Relaxed structures from a DFT study of interstitial Co in Si2ON2 (Cmc21)

They can include metastable forms and reference structures, such as a clean host or a free molecule. Learned potentials proposed many of the starting structures, and made any amorphous part.

A periodic cell (CoN64O32Si64, charge +2, atomic moments summing to 2.9 μB), relaxed in r2SCAN:
161
Lattice="-8.8846 0 9.712 8.8846 0 9.712 -8.8846 11.0019 0" pbc="T T T"
N -6.372 7.571 0.76
Si -2.925 1.949 2.417
Si -1.586 4.662 2.416
Si -5.983 7.419 2.428
Si -7.305 10.142 2.409
Co 0.001 1.833 2.451
O -4.412 7.085 2.688
O -8.885 9.859 2.656
N -1.794 0.774 3.122
N 1.794 0.774 3.123
N -2.525 3.437 3.185
N -6.929 6.195 3.181
N -6.356 8.957 3.18
Si -1.582 0.851 4.885
Si 1.582 0.851 4.885
Si -6.032 3.584 4.855
Si -2.895 3.595 4.872
Si -7.314 6.338 4.851
Si -1.563 6.328 4.871
Si -11.766 9.081 4.864
Si -6.004 9.082 4.864
O 0 1.253 5.031
O -4.459 3.916 5.107
O -8.884 6.676 5.088
O -4.439 9.422 5.11
N -6.391 2.07 5.608
N -2.533 2.068 5.607
N 2.532 2.068 5.608
N -6.955 4.826 5.607
N -1.94 4.811 5.611
N -6.385 7.579 5.608
N -2.508 7.562 5.606
N -10.815 10.335 5.588
N -6.954 10.335 5.588
Si -6.03 1.931 7.278
Si -2.894 1.922 7.297
Si 2.894 1.922 7.297
Si -7.32 4.683 7.279
Si -1.571 4.673 7.292
Si 1.571 4.673 7.292
Si -11.755 7.428 7.282
Si -6.014 7.428 7.283
Si -2.874 7.42 7.283
Si -10.459 10.176 7.281
Si -7.31 10.176 7.281
Si -1.566 10.165 7.284
O -4.464 1.585 7.544
O 4.464 1.585 7.543
O -8.885 4.347 7.544
O 0 4.337 7.531
O -4.445 7.099 7.533
O -8.885 9.86 7.504
N -6.985 0.698 8.045
N -1.947 0.685 8.028
N 1.947 0.685 8.028
N -6.388 3.44 8.035
N -2.513 3.434 8.037
N 2.512 3.434 8.037
N -10.825 6.189 8.036
N -6.944 6.189 8.036
N -1.94 6.186 8.04
N 1.939 6.186 8.04
N -11.384 8.94 8.034
N -6.384 8.941 8.034
N -2.506 8.937 8.037
Si -7.286 0.82 9.713
Si -1.57 0.832 9.706
Si 1.571 0.832 9.706
Si 7.285 0.82 9.712
Si -11.758 3.604 9.694
Si -6.011 3.604 9.695
Si -2.867 3.581 9.715
Si 2.867 3.581 9.715
Si -10.453 6.342 9.704
Si -7.316 6.342 9.705
Si -1.571 6.334 9.715
Si 1.571 6.334 9.715
Si -14.879 9.067 9.703
Si -11.747 9.086 9.713
Si -6.022 9.086 9.712
Si -2.89 9.067 9.703
O 0 1.168 9.943
O -4.445 3.895 9.972
O 4.445 3.895 9.971
O -8.885 6.654 9.966
O 0 6.667 9.966
O -13.319 9.416 9.962
O -4.45 9.416 9.962
O -8.885 1.184 10.155
N -6.414 2.095 10.48
N -2.505 2.065 10.467
N 2.505 2.066 10.466
N 6.413 2.094 10.48
N -10.819 4.824 10.463
N -6.95 4.824 10.464
N -1.943 4.822 10.467
N 1.943 4.822 10.467
N -11.379 7.573 10.466
N -6.391 7.573 10.466
N -2.513 7.57 10.471
N -15.815 10.32 10.461
N -10.819 10.325 10.463
N -6.95 10.325 10.463
N -1.953 10.32 10.461
Si -5.96 1.949 12.129
Si -2.85 1.915 12.143
Si 2.85 1.915 12.143
Si -7.299 4.662 12.129
Si -1.573 4.682 12.141
Si 1.573 4.682 12.141
Si -11.725 7.42 12.142
Si -6.044 7.421 12.142
Si -2.902 7.419 12.14
Si -1.58 10.142 12.121
Si -10.451 10.168 12.137
Si -7.318 10.168 12.137
O -8.885 4.063 12.325
O -4.433 1.544 12.401
O 4.433 1.543 12.401
O 0 4.366 12.394
O -4.473 7.085 12.4
O -8.885 9.835 12.383
N -1.932 0.676 12.895
N 1.932 0.676 12.895
N -6.36 3.438 12.897
N -2.504 3.433 12.889
N 2.505 3.433 12.889
N -10.753 6.174 12.886
N -7.016 6.174 12.886
N -1.956 6.195 12.893
N -11.375 8.929 12.9
N -6.394 8.929 12.9
N -2.529 8.957 12.892
Si -1.567 0.826 14.569
Si 1.567 0.826 14.569
Si -5.99 3.595 14.584
Si -2.853 3.584 14.567
Si -7.321 6.329 14.584
Si -1.57 6.338 14.563
Si -11.752 9.08 14.572
Si -6.017 9.08 14.572
O 0 1.154 14.825
O -4.426 3.917 14.818
O -4.445 9.422 14.822
O -8.885 6.652 14.858
N -2.493 2.07 15.32
N -6.945 4.812 15.323
N -1.929 4.826 15.319
N -6.377 7.562 15.318
N -2.499 7.578 15.32
N -10.824 10.32 15.329
N -6.945 10.32 15.329
Si -2.855 1.931 16.99
Si -1.565 4.682 16.991
Si -6.01 7.42 16.996
Si -7.319 10.166 16.996
O -4.44 7.099 17.245
O -8.885 9.837 17.264
N -2.496 3.44 17.747
N -6.378 8.937 17.749
N -1.9 0.698 17.757

A periodic cell (CoN64O32Si64, charge +1, atomic moments summing to 1.9 μB), relaxed in r2SCAN:
161
Lattice="-8.8846 0 9.712 8.8846 0 9.712 -8.8846 11.0019 0" pbc="T T T"
N -6.39 7.573 0.757
Si -2.878 1.918 2.435
Si -6.019 7.425 2.429
Si -7.316 10.177 2.432
Si -1.576 4.671 2.457
O -4.448 7.091 2.679
O -8.885 9.854 2.68
N -1.941 0.688 3.182
N 1.94 0.688 3.182
N -2.519 3.439 3.18
N -6.945 6.186 3.189
N -6.385 8.94 3.179
Si -1.572 0.833 4.86
Si 1.571 0.833 4.86
Si -6.023 3.576 4.854
Si -2.883 3.583 4.865
Si -7.316 6.336 4.858
Si -1.575 6.331 4.861
Si -11.755 9.084 4.854
Si -6.015 9.084 4.854
O 0 1.162 5.101
O -4.454 3.91 5.11
O -8.885 6.66 5.117
O -4.443 9.407 5.101
N -6.388 2.066 5.607
N -2.505 2.072 5.611
N 2.505 2.072 5.612
N -6.964 4.814 5.614
N -1.945 4.819 5.61
N -6.384 7.572 5.61
N -2.504 7.569 5.608
N -10.827 10.323 5.609
N -6.942 10.323 5.61
Si -6.008 1.912 7.272
Si -2.868 1.924 7.288
Si 2.867 1.924 7.288
Si -7.299 4.675 7.283
Si -1.572 4.674 7.287
Si 1.572 4.674 7.287
Si -11.758 7.429 7.28
Si -6.012 7.429 7.28
Si -2.873 7.42 7.284
Si -10.455 10.176 7.284
Si -7.314 10.176 7.284
Si -1.572 10.168 7.277
O -4.442 1.597 7.534
O 4.441 1.597 7.534
O 0 4.346 7.527
O -4.446 7.089 7.532
O -8.885 9.845 7.529
O -8.885 4.298 7.609
N -6.94 0.68 8.034
N -1.94 0.684 8.038
N 1.94 0.684 8.038
N -6.384 3.427 8.041
N -2.51 3.438 8.042
N 2.509 3.439 8.042
N -10.816 6.184 8.039
N -6.954 6.185 8.039
N -1.943 6.184 8.04
N 1.942 6.185 8.039
N -11.384 8.932 8.039
N -6.384 8.932 8.039
N -2.5 8.932 8.035
Si -7.304 0.825 9.702
Si -1.573 0.827 9.712
Si 1.573 0.828 9.712
Si 7.303 0.824 9.702
Si -5.996 3.573 9.707
Si -2.868 3.587 9.717
Si 2.868 3.588 9.718
Si 5.995 3.573 9.707
Co -8.885 3.751 9.739
Si -1.571 6.331 9.713
Si 1.57 6.331 9.713
Si -10.442 6.361 9.706
Si -7.328 6.362 9.706
Si -14.908 9.079 9.709
Si -11.768 9.082 9.709
Si -6.001 9.083 9.709
Si -2.862 9.078 9.709
O -8.885 1.254 9.923
O 0 1.147 9.964
O -4.448 3.941 9.978
O 4.448 3.941 9.978
O 0 6.659 9.957
O -8.885 6.75 9.971
O -13.338 9.413 9.961
O -4.431 9.414 9.961
N -10.715 4.777 10.435
N -7.055 4.778 10.436
N -6.386 2.073 10.466
N -2.507 2.071 10.464
N 2.507 2.071 10.464
N 6.385 2.072 10.466
N -1.941 4.823 10.472
N 1.941 4.823 10.472
N -11.415 7.554 10.461
N -6.355 7.554 10.461
N -2.495 7.573 10.469
N -15.851 10.323 10.46
N -10.833 10.315 10.465
N -6.937 10.315 10.466
N -1.919 10.322 10.46
Si -6.007 1.919 12.147
Si -2.865 1.922 12.14
Si 2.865 1.923 12.14
Si -1.57 4.676 12.144
Si 1.57 4.677 12.144
Si -11.766 7.426 12.141
Si -6.004 7.426 12.141
Si -2.866 7.425 12.141
Si -10.456 10.171 12.137
Si -7.314 10.171 12.137
Si -1.569 10.177 12.144
Si -7.309 4.671 12.17
O -4.439 1.594 12.382
O 4.439 1.594 12.382
O -8.885 4.31 12.399
O 0 4.349 12.392
O -4.438 7.092 12.391
O -8.885 9.841 12.381
N -1.939 0.68 12.89
N 1.938 0.681 12.89
N -6.366 3.439 12.892
N -2.498 3.433 12.895
N 2.498 3.433 12.895
N -10.824 6.184 12.888
N -6.945 6.184 12.888
N -1.94 6.186 12.901
N -11.387 8.93 12.891
N -6.383 8.93 12.891
N -2.5 8.939 12.891
Si -1.57 0.824 14.563
Si 1.569 0.824 14.563
Si -6.003 3.583 14.577
Si -2.862 3.576 14.566
Si -7.31 6.331 14.573
Si -1.568 6.336 14.57
Si -11.758 9.08 14.565
Si -6.012 9.08 14.565
O 0 1.153 14.816
O -4.431 3.911 14.822
O -8.885 6.652 14.804
O -4.441 9.407 14.813
N -2.497 2.065 15.319
N -6.94 4.819 15.322
N -1.921 4.814 15.326
N -6.381 7.569 15.321
N -2.501 7.572 15.322
N -10.828 10.318 15.319
N -6.942 10.318 15.319
Si -2.877 1.912 16.984
Si -1.587 4.675 16.995
Si -6.012 7.42 16.996
Si -7.313 10.168 16.989
O -4.439 7.09 17.244
O -8.885 9.853 17.245
N -1.945 0.68 17.746
N -6.385 8.933 17.747
N -2.502 3.426 17.753

A periodic cell (CoN32O16Si32, charge +1, atomic moments summing to 2 μB), relaxed in r2SCAN:
81
Lattice="8.8846 -5.5009 0 -8.8846 -5.5009 0 0 -5.5009 -9.712" pbc="T T T"
Si 1.634 -10.201 -9.697
O 0.018 -15.333 -9.481
O -4.444 -12.569 -9.542
O 4.445 -12.586 -9.466
O 0.039 -9.801 -9.533
N 2.526 -14.456 -8.974
N -2.488 -14.399 -8.985
N -6.947 -11.703 -8.974
N -1.932 -11.65 -8.983
N 1.946 -11.712 -8.968
N 6.95 -11.652 -8.984
N 2.554 -8.959 -8.965
N -2.474 -8.899 -8.981
Si -1.56 -11.8 -7.302
Si 1.584 -11.847 -7.288
Si -5.993 -9.096 -7.299
Si 2.905 -9.094 -7.283
Si 6.038 -9.051 -7.307
Si -2.854 -9.049 -7.303
Si -1.558 -6.301 -7.308
Si 1.578 -6.345 -7.296
O 0.007 -12.147 -7.058
O -4.419 -9.405 -7.058
O 0.005 -6.661 -7.054
O 4.476 -9.404 -7.033
N -2.5 -13.033 -6.56
N -1.909 -10.28 -6.557
N 6.986 -10.281 -6.56
N -2.502 -7.531 -6.557
N 2.509 -13.088 -6.543
N -6.922 -10.336 -6.548
N 1.97 -10.335 -6.544
N 2.508 -7.584 -6.546
Si 1.591 -10.175 -4.875
Si -1.552 -10.137 -4.883
Si -5.988 -7.427 -4.88
Si -2.853 -7.384 -4.882
Si 2.883 -7.43 -4.876
Si 6.017 -7.389 -4.889
Si 1.593 -4.679 -4.88
Si -1.547 -4.634 -4.886
O 0.024 -9.848 -4.615
O -4.427 -7.073 -4.614
O 4.446 -7.082 -4.622
O 0.028 -4.306 -4.608
N 1.954 -11.695 -4.12
N -1.951 -11.644 -4.131
N -6.343 -8.947 -4.127
N -2.469 -8.892 -4.126
N 2.526 -8.943 -4.116
N 6.409 -8.894 -4.13
N 1.946 -6.194 -4.122
N -1.923 -6.142 -4.127
Si -2.835 -9.032 -2.455
Si 1.586 -6.368 -2.457
Si -7.304 -6.311 -2.462
Si -1.54 -6.3 -2.462
Si 7.276 -6.287 -2.464
Si 2.914 -3.598 -2.466
Si -2.862 -3.543 -2.464
Si 2.898 -9.095 -2.447
O -0.017 -12.227 -2.221
O -4.408 -9.375 -2.179
O 4.471 -9.441 -2.192
O 0.017 -6.669 -2.192
N -1.903 -10.276 -1.701
N 1.951 -10.332 -1.688
N -6.482 -7.625 -1.67
N 2.528 -7.583 -1.69
N -2.49 -7.515 -1.703
N 6.36 -7.526 -1.701
N 1.936 -4.827 -1.7
N -1.836 -4.738 -1.721
Co 0.372 -3.268 -1.747
Si -2.862 -7.391 -0.03
Si 2.885 -7.446 -0.011
Si -7.302 -4.682 -0.006
Si -1.567 -4.644 -0.011
Si 7.329 -4.639 -0.017
Si -2.868 -1.887 -0.015
Si 2.872 -1.934 -0.001

A periodic cell (CoN64O32Si64, charge +1, atomic moments summing to 2 μB), relaxed in r2SCAN:
161
Lattice="-8.8846 0 9.712 8.8846 0 9.712 -8.8846 11.0019 0" pbc="T T T"
N -6.358 7.543 0.767
Si -2.869 1.924 2.429
Si -1.571 4.672 2.426
Si -7.318 10.16 2.436
Si -6.002 7.407 2.45
O -4.431 7.086 2.691
O -8.89 9.835 2.676
N -1.936 0.687 3.181
N 1.943 0.668 3.183
N -2.506 3.437 3.181
N -6.938 6.166 3.187
N -6.388 8.919 3.186
Si -1.569 6.336 4.848
Si -1.569 0.833 4.856
Si 1.572 0.819 4.857
Si -6.014 3.567 4.862
Si -2.873 3.582 4.854
Si -7.312 6.318 4.862
Si -11.755 9.084 4.857
Si -6.019 9.069 4.861
O 0.003 1.155 5.104
O -4.444 3.904 5.108
O -8.882 6.656 5.102
O -4.449 9.404 5.106
N -6.381 2.053 5.613
N -2.499 2.074 5.611
N 2.508 2.054 5.612
N -6.948 4.805 5.611
N -1.942 4.829 5.605
N -6.377 7.554 5.613
N -2.497 7.58 5.603
N -10.827 10.324 5.608
N -6.948 10.308 5.61
Si -6.015 1.915 7.286
Si -2.874 1.929 7.282
Si 2.881 1.904 7.283
Si 1.565 4.627 7.271
Si -7.317 4.66 7.285
Si -1.567 4.67 7.272
Si -11.743 7.428 7.282
Si -6.011 7.406 7.287
Si -2.879 7.434 7.269
Si -10.453 10.181 7.281
Si -7.311 10.162 7.285
Si -1.619 10.19 7.269
O -4.445 1.588 7.536
O 4.454 1.583 7.532
O -8.889 4.34 7.53
O -0.004 4.317 7.532
O -4.433 7.066 7.538
O -8.884 9.846 7.534
N -6.957 0.665 8.037
N -1.938 0.693 8.033
N 1.95 0.67 8.039
N -6.39 3.419 8.041
N 2.509 3.421 8.04
N -2.515 3.454 8.033
N -10.825 6.185 8.036
N -6.942 6.169 8.039
N -1.858 6.233 8.012
N 1.9 6.175 8.027
Co 0.304 7.709 7.964
N -11.382 8.939 8.032
N -6.377 8.921 8.035
N -2.526 8.946 8.035
Si -7.312 0.817 9.722
Si -1.571 0.832 9.708
Si 1.572 0.815 9.711
Si 7.315 0.833 9.717
Si -11.754 3.581 9.713
Si -6.015 3.568 9.714
Si -2.875 3.58 9.711
Si 2.877 3.552 9.717
Si -10.458 6.331 9.711
Si -7.317 6.317 9.711
Si -1.585 6.333 9.722
Si 1.614 6.296 9.745
Si -14.911 9.062 9.726
Si -11.758 9.083 9.703
Si -6.022 9.067 9.712
Si -2.883 9.088 9.719
O 0.018 6.687 9.911
O -13.341 9.405 9.908
O -8.881 1.148 9.96
O 0.002 1.15 9.957
O -4.445 3.907 9.963
O 4.441 3.902 9.962
O -8.886 6.653 9.959
O -4.451 9.401 9.968
N 2.506 2.049 10.469
N -6.376 2.051 10.465
N -2.496 2.075 10.462
N 6.385 2.07 10.465
N -10.83 4.822 10.466
N -6.95 4.804 10.464
N -1.936 4.826 10.459
N 1.94 4.79 10.475
N -11.391 7.573 10.46
N -6.384 7.555 10.463
N -2.497 7.575 10.466
N -15.84 10.299 10.468
N -10.839 10.325 10.462
N -6.951 10.305 10.464
N -1.942 10.32 10.463
Si -6.011 1.908 12.142
Si -2.87 1.926 12.135
Si 2.875 1.906 12.143
Si -7.316 4.656 12.136
Si -1.575 4.673 12.142
Si -11.749 7.425 12.136
Si -6.017 7.409 12.135
Si -2.875 7.425 12.146
Si -10.459 10.178 12.133
Si -7.319 10.16 12.136
Si -1.575 10.177 12.142
Si 1.573 4.652 12.155
O -4.438 1.587 12.386
O 4.447 1.588 12.389
O -8.887 4.334 12.389
O -0.004 4.343 12.38
O -4.444 7.088 12.383
O -8.891 9.841 12.385
N -1.936 0.689 12.887
N 1.944 0.667 12.894
N -6.385 3.419 12.892
N -2.508 3.439 12.89
N 2.499 3.414 12.901
N -10.811 6.19 12.889
N -6.945 6.168 12.891
N -1.936 6.188 12.889
N -11.393 8.94 12.887
N -6.389 8.92 12.891
N -2.509 8.939 12.892
Si -1.572 0.838 14.559
Si 1.573 0.822 14.562
Si -6.011 3.562 14.563
Si -2.872 3.585 14.566
Si -7.312 6.311 14.559
Si -1.57 6.332 14.566
Si -11.766 9.086 14.554
Si -6.01 9.07 14.557
O 0.003 1.14 14.822
O -4.445 3.905 14.817
O -8.879 6.669 14.836
O -4.446 9.404 14.822
N -2.496 2.075 15.319
N -6.95 4.801 15.318
N -1.943 4.823 15.319
N -6.372 7.551 15.311
N -2.502 7.57 15.319
N -10.842 10.329 15.313
N -6.948 10.304 15.319
Si -2.865 1.933 16.992
Si -1.573 4.674 16.993
Si -5.997 7.4 16.974
Si -7.314 10.183 16.98
O -8.911 9.757 17.221
O -4.44 7.102 17.259
N -1.922 0.692 17.746
N -2.504 3.438 17.75
N -6.48 8.879 17.767

A periodic cell (CoN32O16Si32, charge -2, atomic moments summing to 0.5 μB), relaxed in r2SCAN:
81
Lattice="8.8846 -5.5009 0 -8.8846 -5.5009 0 0 -5.5009 -9.712" pbc="T T T"
O -0.006 -15.431 -9.498
O -4.431 -12.653 -9.532
O 4.417 -12.651 -9.533
O -0.008 -9.804 -9.381
N -2.474 -14.445 -8.968
N 2.462 -14.445 -8.971
N -6.902 -11.706 -8.979
N 6.891 -11.706 -8.978
N -2.511 -8.956 -8.968
N 2.497 -8.956 -8.968
N -1.997 -11.68 -8.94
N 1.981 -11.681 -8.941
Si -1.594 -11.842 -7.289
Si 1.577 -11.841 -7.291
Si -6.063 -9.109 -7.29
Si -2.896 -9.095 -7.299
Si 2.883 -9.097 -7.299
Si 6.049 -9.112 -7.289
Si -1.579 -6.352 -7.306
Si 1.569 -6.352 -7.307
O -0.005 -6.768 -7.171
O -0.009 -12.121 -7.075
O -4.475 -9.419 -7.068
O 4.461 -9.425 -7.068
N -7.005 -10.34 -6.565
N 6.992 -10.342 -6.563
N -2.497 -13.094 -6.533
N 2.479 -13.094 -6.533
N -1.979 -10.336 -6.531
N 1.961 -10.336 -6.532
N -2.512 -7.589 -6.539
N 2.504 -7.587 -6.542
O -0.003 -3.546 -4.978
Si -1.593 -10.197 -4.865
Si 1.577 -10.196 -4.865
Si -6.035 -7.48 -4.854
Si 6.023 -7.483 -4.852
Si -2.867 -7.416 -4.854
Si 2.854 -7.415 -4.855
Si -1.312 -4.617 -4.893
Si 1.307 -4.616 -4.893
O -0.008 -9.888 -4.646
O -4.456 -7.133 -4.619
O 4.443 -7.14 -4.61
Co -0.006 -6.389 -4.185
N -1.959 -11.707 -4.112
N 1.946 -11.705 -4.112
N -6.416 -8.987 -4.12
N 6.409 -8.989 -4.12
N -2.503 -8.95 -4.118
N 2.484 -8.947 -4.119
N -1.949 -6.172 -4.107
N 1.936 -6.17 -4.113
Si -2.854 -3.641 -2.461
Si 2.839 -3.644 -2.46
Si -2.869 -9.07 -2.441
Si 2.854 -9.069 -2.442
Si -7.311 -6.356 -2.443
Si -1.299 -6.374 -2.358
Si 1.276 -6.376 -2.356
Si 7.297 -6.356 -2.442
O -0.007 -12.15 -2.196
O -4.449 -9.394 -2.199
O 4.433 -9.391 -2.203
N -1.971 -10.347 -1.691
N 1.958 -10.347 -1.692
N -6.406 -7.61 -1.698
N -2.435 -7.589 -1.694
N 2.419 -7.588 -1.695
N 6.392 -7.609 -1.696
N -1.925 -4.843 -1.678
N 1.907 -4.845 -1.678
O -0.012 -6.561 -1.24
Si -2.841 -7.439 -0.036
Si 2.827 -7.438 -0.038
Si -7.307 -4.704 -0.021
Si -1.556 -4.698 -0.013
Si 1.541 -4.697 -0.013
Si 7.295 -4.704 -0.02
Si -2.889 -1.961 -0.032
Si 2.876 -1.962 -0.033

A periodic cell (CoN32O16Si32, charge +2, net moment 3 μB), relaxed in HSE06:
81
Lattice="8.8846 -5.5009 0 -8.8846 -5.5009 0 0 -5.5009 -9.712" pbc="T T T"
O -4.425 -12.636 -9.461
O 4.438 -12.636 -9.461
O 0.006 -9.867 -9.488
O 0.007 -15.355 -9.273
N -6.915 -11.707 -8.966
N -1.928 -11.704 -8.969
N 1.941 -11.703 -8.969
N 6.927 -11.707 -8.967
N -2.487 -8.958 -8.962
N 2.499 -8.957 -8.962
N -2.463 -14.437 -8.946
N 2.476 -14.436 -8.947
Co 0.006 -14.697 -7.273
Si -1.58 -11.875 -7.304
Si 1.592 -11.875 -7.304
Si -5.936 -9.085 -7.302
Si -2.83 -9.123 -7.292
Si 2.842 -9.123 -7.292
Si 5.948 -9.086 -7.301
Si -1.572 -6.386 -7.311
Si 1.584 -6.385 -7.311
O 0.006 -12.465 -7.113
O 0.006 -6.663 -7.07
O -4.405 -9.498 -7.024
O 4.417 -9.499 -7.025
N -7.078 -10.254 -6.6
N 7.091 -10.255 -6.6
N -2.527 -13.096 -6.535
N 2.539 -13.096 -6.535
N -1.86 -10.356 -6.545
N 1.872 -10.356 -6.545
N -2.502 -7.59 -6.537
N 2.515 -7.589 -6.537
Si -2.85 -7.452 -4.854
Si 2.863 -7.452 -4.854
Si -1.553 -10.209 -4.848
Si 1.565 -10.208 -4.848
Si -5.978 -7.434 -4.847
Si 5.991 -7.435 -4.847
Si -1.573 -4.676 -4.837
Si 1.586 -4.676 -4.837
O 0.007 -4.264 -4.703
O 0.006 -9.893 -4.569
O -4.413 -7.104 -4.608
O 4.426 -7.105 -4.607
N -1.943 -11.715 -4.104
N 1.956 -11.715 -4.103
N -6.342 -8.962 -4.117
N -2.483 -8.962 -4.114
N 2.495 -8.961 -4.114
N 6.355 -8.962 -4.117
N -1.907 -6.198 -4.131
N 1.92 -6.197 -4.131
Si -2.845 -9.107 -2.439
Si 2.857 -9.107 -2.439
Si -7.313 -6.372 -2.431
Si 7.326 -6.373 -2.431
Si -1.562 -6.348 -2.439
Si 1.574 -6.347 -2.439
Si -2.896 -3.61 -2.431
Si 2.908 -3.61 -2.431
O 0.006 -12.217 -2.188
O -4.41 -9.444 -2.177
O 4.421 -9.444 -2.178
O 0.006 -6.66 -2.191
N -1.888 -10.338 -1.676
N 1.9 -10.338 -1.676
N -6.36 -7.597 -1.684
N -2.482 -7.595 -1.69
N 2.494 -7.594 -1.689
N 6.373 -7.598 -1.684
N -1.953 -4.844 -1.689
N 1.964 -4.843 -1.689
Si -2.86 -7.429 -0.026
Si 2.872 -7.428 -0.026
Si -7.28 -4.707 -0.007
Si -1.561 -4.689 -0.021
Si 1.573 -4.688 -0.021
Si 7.293 -4.707 -0.007
Si -2.881 -1.959 -0.015
Si 2.894 -1.958 -0.015

A periodic cell (CoN32O16Si32, charge +1, net moment 2 μB), relaxed in HSE06:
81
Lattice="8.8846 -5.5009 0 -8.8846 -5.5009 0 0 -5.5009 -9.712" pbc="T T T"
O 0.003 -15.299 -9.496
O -4.432 -12.569 -9.458
O 4.437 -12.569 -9.458
O 0.003 -9.76 -9.47
N -2.492 -14.439 -8.956
N 2.497 -14.438 -8.956
N -6.945 -11.692 -8.957
N -1.828 -11.729 -8.99
N 1.833 -11.729 -8.99
N 6.95 -11.692 -8.957
N -2.521 -8.948 -8.962
N 2.526 -8.948 -8.962
Si -1.569 -11.837 -7.26
Si 1.573 -11.838 -7.26
Si -6.01 -9.089 -7.278
Si -2.873 -9.081 -7.282
Si 2.877 -9.08 -7.282
Si 6.014 -9.089 -7.278
Si -1.567 -6.334 -7.28
Si 1.571 -6.334 -7.281
O 0.002 -12.182 -7.015
O -4.441 -9.409 -7.038
O 4.445 -9.409 -7.038
O 0.002 -6.652 -7.039
N -2.506 -13.073 -6.535
N 2.51 -13.073 -6.534
N -6.939 -10.325 -6.528
N -1.946 -10.328 -6.537
N 1.951 -10.328 -6.538
N 6.943 -10.325 -6.528
N -2.49 -7.577 -6.53
N 2.494 -7.576 -6.53
Si -1.57 -10.18 -4.859
Si 1.576 -10.18 -4.859
Si -6.002 -7.425 -4.856
Si -2.862 -7.429 -4.859
Si 2.868 -7.429 -4.859
Si 6.007 -7.425 -4.856
Si -1.568 -4.67 -4.856
Si 1.573 -4.67 -4.856
O 0.003 -9.864 -4.63
O -4.431 -7.106 -4.613
O 4.437 -7.106 -4.613
O 0.003 -4.355 -4.607
N -1.951 -11.686 -4.104
N 1.956 -11.686 -4.104
N -6.384 -8.933 -4.102
N -2.485 -8.936 -4.101
N 2.49 -8.935 -4.102
N 6.39 -8.933 -4.102
N -1.936 -6.185 -4.101
N 1.941 -6.186 -4.1
Si -2.866 -9.097 -2.437
Si 2.871 -9.097 -2.437
Si -7.311 -6.34 -2.434
Si -1.591 -6.325 -2.435
Si 1.596 -6.325 -2.435
Si 7.315 -6.34 -2.434
Si -2.873 -3.578 -2.433
Si 2.878 -3.578 -2.433
O 0.002 -12.16 -2.193
O -4.437 -9.402 -2.184
O 4.442 -9.402 -2.184
O 0.002 -6.677 -2.139
N -1.945 -10.333 -1.674
N 1.95 -10.333 -1.674
N -6.383 -7.577 -1.669
N -2.477 -7.588 -1.666
N 2.481 -7.588 -1.666
N 6.387 -7.577 -1.67
N -1.947 -4.824 -1.672
N 1.952 -4.824 -1.673
Co 0.002 -7.203 -0.07
Si -2.881 -7.436 -0.003
Si 2.886 -7.436 -0.003
Si -7.302 -4.689 -0.006
Si 7.307 -4.689 -0.006
Si -1.556 -4.647 -0.011
Si 1.561 -4.647 -0.011
Si -2.872 -1.923 0
Si 2.878 -1.924 -0.001

A periodic cell (CoN32O16Si32, net moment 1 μB), relaxed in HSE06:
81
Lattice="8.8846 -5.5009 0 -8.8846 -5.5009 0 0 -5.5009 -9.712" pbc="T T T"
Si -2.865 -7.464 -9.703
Si 2.87 -7.463 -9.703
Co 0.001 -12.064 -9.64
O 0.004 -9.225 -9.567
O 0.002 -15.358 -9.472
O -4.439 -12.611 -9.45
O 4.445 -12.613 -9.447
N -2.495 -14.45 -8.957
N 2.497 -14.449 -8.959
N -6.934 -11.705 -8.957
N -1.885 -11.713 -8.969
N 1.889 -11.712 -8.969
N 6.938 -11.705 -8.958
N -2.512 -8.99 -8.976
N 2.519 -8.99 -8.977
Si -1.584 -11.85 -7.261
Si 1.589 -11.85 -7.26
Si -6.005 -9.104 -7.286
Si -2.865 -9.106 -7.308
Si 2.87 -9.105 -7.309
Si 6.01 -9.105 -7.284
Si -1.569 -6.352 -7.287
Si 1.574 -6.352 -7.287
O 0.002 -12.179 -7.03
O -4.437 -9.421 -7.038
O 4.441 -9.421 -7.036
O 0.002 -6.653 -7.035
N -2.506 -13.093 -6.526
N 2.511 -13.093 -6.526
N -6.928 -10.344 -6.529
N -1.948 -10.343 -6.527
N 1.953 -10.343 -6.528
N 6.933 -10.344 -6.528
N -2.483 -7.602 -6.535
N 2.489 -7.602 -6.534
Si -1.574 -10.195 -4.852
Si 1.579 -10.196 -4.853
Si -5.994 -7.444 -4.851
Si -2.851 -7.445 -4.863
Si 2.856 -7.444 -4.862
Si 6 -7.445 -4.851
Si -1.569 -4.69 -4.857
Si 1.574 -4.69 -4.858
O 0.003 -9.887 -4.621
O -4.422 -7.116 -4.617
O 4.428 -7.116 -4.617
O 0.003 -4.353 -4.626
N -1.958 -11.702 -4.101
N 1.963 -11.702 -4.1
N -6.377 -8.953 -4.106
N 6.382 -8.953 -4.105
N -2.488 -8.949 -4.098
N 2.492 -8.949 -4.099
N -1.917 -6.209 -4.098
N 1.922 -6.208 -4.098
Si -2.874 -9.104 -2.429
Si 2.879 -9.104 -2.431
Si -7.306 -6.351 -2.427
Si 7.311 -6.351 -2.428
Si -1.579 -6.34 -2.417
Si 1.584 -6.341 -2.416
Si -2.864 -3.597 -2.427
Si 2.869 -3.596 -2.428
O 0.002 -12.163 -2.205
O -4.444 -9.43 -2.19
O 4.449 -9.431 -2.191
O 0.003 -6.728 -2.124
N -1.943 -10.34 -1.672
N 1.947 -10.339 -1.673
N -6.377 -7.587 -1.67
N -2.516 -7.586 -1.68
N 2.522 -7.587 -1.679
N 6.381 -7.586 -1.671
N -1.913 -4.821 -1.693
N 1.919 -4.821 -1.694
Si -2.877 -7.44 -0.005
Si 2.881 -7.439 -0.004
Si -7.307 -4.698 0
Si 7.311 -4.697 0.001
Si -1.391 -4.619 -0.04
Si 1.398 -4.619 -0.041
